Relaxed structures: Mo2GaC

A uniaxial stress strained Mo2GaC along [11-20]. Positive strain is tensile. The atoms and the rest of the lattice relaxed, so that the only stress is the imposed one.

Mo2GaC (P63/mmc), relaxed in r2SCAN (VASP):
{"group": "P6_3/mmc", "cell": {"a": 3.063, "c": 13.074}, "sites": [["C", "2a", 0, 0, 0], ["Ga", "2c", "1/3", "2/3", 0.25], ["Mo", "4f", "1/3", "2/3", 0.589]]}

Mo2GaC (P63/mmc), relaxed in TM (VASP):
{"group": "P6_3/mmc", "cell": {"a": 3.029, "c": 13.197}, "sites": [["C", "2a", 0, 0, 0], ["Ga", "2c", "1/3", "2/3", 0.25], ["Mo", "4f", "1/3", "2/3", 0.5894]]}

Mo2GaC (P63/mmc), -0.75% uniaxial strain along [11-20], relaxed in r2SCAN (VASP):
{"group": "Cmcm", "cell": {"a": 3.04, "b": 5.301, "c": 13.137}, "sites": [["C", "4a", 0, 0, 0], ["Ga", "4c", 0, 0.334, 0.25], ["Mo", "8f", 0, 0.3331, 0.5893]]}

Mo2GaC (P63/mmc), -0.75% uniaxial strain along [11-20], relaxed in PBEsol (GPAW):
{"group": "Cmcm", "cell": {"a": 3.008, "b": 5.247, "c": 13.14}, "sites": [["C", "4a", 0, 0, 0], ["Ga", "4c", 0, 0.3343, 0.25], ["Mo", "8f", 0, 0.333, 0.5893]]}

Mo2GaC (P63/mmc), +0.75% uniaxial strain along [11-20], relaxed in r2SCAN (VASP):
{"group": "Cmcm", "cell": {"a": 3.086, "b": 5.308, "c": 13.012}, "sites": [["C", "4a", 0, 0, 0], ["Ga", "4c", 0, 0.3326, 0.75], ["Mo", "8f", 0, 0.3335, 0.0887]]}

Mo2GaC (P63/mmc), +0.75% uniaxial strain along [11-20], relaxed in PBEsol (GPAW):
{"group": "Cmcm", "cell": {"a": 3.053, "b": 5.25, "c": 13.025}, "sites": [["C", "4a", 0, 0, 0], ["Ga", "4c", 0, 0.3324, 0.75], ["Mo", "8f", 0, 0.3336, 0.0887]]}

Mo2GaC (P63/mmc), +0.75% uniaxial strain along [11-20], relaxed in TM (VASP):
{"group": "Cmcm", "cell": {"a": 3.052, "b": 5.247, "c": 13.143}, "sites": [["C", "4a", 0, 0, 0], ["Ga", "4c", 0, 0.3339, 0.75], ["Mo", "8f", 0, 0.3335, 0.0892]]}

Mo2GaC (P63/mmc), +1.5% uniaxial strain along [11-20], relaxed in r2SCAN (VASP):
{"group": "Cmcm", "cell": {"a": 3.109, "b": 5.308, "c": 12.955}, "sites": [["C", "4a", 0, 0, 0], ["Ga", "4c", 0, 0.3316, 0.75], ["Mo", "8f", 0, 0.3337, 0.0886]]}

Mo2GaC (P63/mmc), +1.5% uniaxial strain along [11-20], relaxed in PBEsol (GPAW):
{"group": "Cmcm", "cell": {"a": 3.076, "b": 5.252, "c": 12.966}, "sites": [["C", "4a", 0, 0, 0], ["Ga", "4c", 0, 0.3314, 0.75], ["Mo", "8f", 0, 0.3339, 0.0885]]}

Mo2GaC (P63/mmc), +1.5% uniaxial strain along [11-20], relaxed in TM (VASP):
{"group": "Cmcm", "cell": {"a": 3.075, "b": 5.243, "c": 13.079}, "sites": [["C", "4a", 0, 0, 0], ["Ga", "4c", 0, 0.332, 0.75], ["Mo", "8f", 0, 0.3339, 0.089]]}

Mo2GaC (P63/mmc), +1.5% uniaxial strain along [11-20], other dimensions held, relaxed in r2SCAN (VASP):
{"group": "Cmcm", "cell": {"a": 3.109, "b": 5.305, "c": 13.074}, "sites": [["C", "4a", 0, 0, 0], ["Ga", "4c", 0, 0.3317, 0.75], ["Mo", "8f", 0, 0.3338, 0.0882]]}

Mo2GaC (P63/mmc), +1.5% uniaxial strain along [11-20], other dimensions held, relaxed in PBEsol (GPAW):
{"group": "Cmcm", "cell": {"a": 3.076, "b": 5.249, "c": 13.082}, "sites": [["C", "4a", 0, 0, 0], ["Ga", "4c", 0, 0.3315, 0.75], ["Mo", "8f", 0, 0.3339, 0.0882]]}
